Crystal record: Ca2La2Ir (P4/mmm)

This crystal was built from Ca2La2Ru (P4/mmm) by replacing Ru by Ir.

Our DFT code relaxed the cell in r2SCAN, with our DFT code's soft PAW datasets, plane waves to 500 eV, Gaussian smearing of 0.1 eV. A copy was also relaxed with PBEsol (our DFT code).

Computing times, on virtual CPUs of a shared AMD EPYC server
Method | k-points | One run
r2SCAN (our DFT code) | 7×7×7 | 45 s on 1 CPU
PBEsol (our DFT code) | 7×7×7 | 34 s on 1 CPU
mBEEF (VASP) | 7×7×7 | not given
r2SCAN+rVV10 (VASP) | 7×7×7 | not given
HSE06 (our DFT code) | 6×6×6 | 53 s on 4 CPUs
One run is the wall time to compute the 5-atom cell from scratch, at fixed geometry with those k-points, plus any analysis of its bands, orbitals and charges, which differs between methods.

The plasma energy is the unscreened one, from the bands' slopes on the Fermi surface, which was sampled on a fine grid of its own, and not on the k-mesh. It is not the plasmon's energy, which is shifted by transitions between bands. Among metals that have been measured, Drude fits to optical data mostly come within 10% of such values for simple and noble metals. They are up to about 40% lower for transition metals and their compounds, and lower still for strongly correlated ones. The mean over directions is a root mean square. Spin-orbit coupling can matter with Ir: in tests on metals with 5d elements, it lowered the plasma energy by 5% typically and 17% at most. The resistivity is only the part that phonons cause in a perfect, ordered crystal, by the Boltzmann equation with harmonic phonons and no thermal expansion. In tests, half of 74 compounds measured 1.1 to 2 times r2SCAN's value, or 1.2 to 2.1 times PBEsol's, in part from their defects. A quarter measured more, carbides often several times as much, and a few about a third less than was computed. Spin-orbit coupling is left out, and can matter with Ir: in tests with Ta, W, Re, Ir and Pt, leaving it out put the resistivity 4 to 36% low. The mean over directions is the inverse of the mean conductivity, and is near a polycrystal's value.

data_Ca2La2Ir
_symmetry_space_group_name_H-M 'P4/mmm'
_symmetry_Int_Tables_number 123
_cell_length_a 5.608
_cell_length_b 5.608
_cell_length_c 5.887
_cell_angle_alpha 90
_cell_angle_beta 90
_cell_angle_gamma 90
loop_
_atom_site_label
_atom_site_fract_x
_atom_site_fract_y
_atom_site_fract_z
Ca1 0 0 0
Ca2 0.5 0.5 0
Ir1 0 0 0.5
La1 0 0.5 0.5

Formation energy (eV/atom): r2SCAN gives −0.381, PBEsol gives −0.277
Volume per atom (Å³): r2SCAN gives 37.03, PBEsol gives 35.52
Resistivity from phonons at 300 K (mean over directions), in μΩ cm: r2SCAN gives 53.0, PBEsol gives 50.2
Drude plasma energy (mean over directions), in eV: r2SCAN gives 2.77, PBEsol gives 2.73

It has no band gap in r2SCAN. It has none in HSE06 either. MS2 in the program GPAW has no result, as it didn't converge within the allowed steps.

At 0 K, r2SCAN finds no imaginary vibration in a supercell of 40 atoms.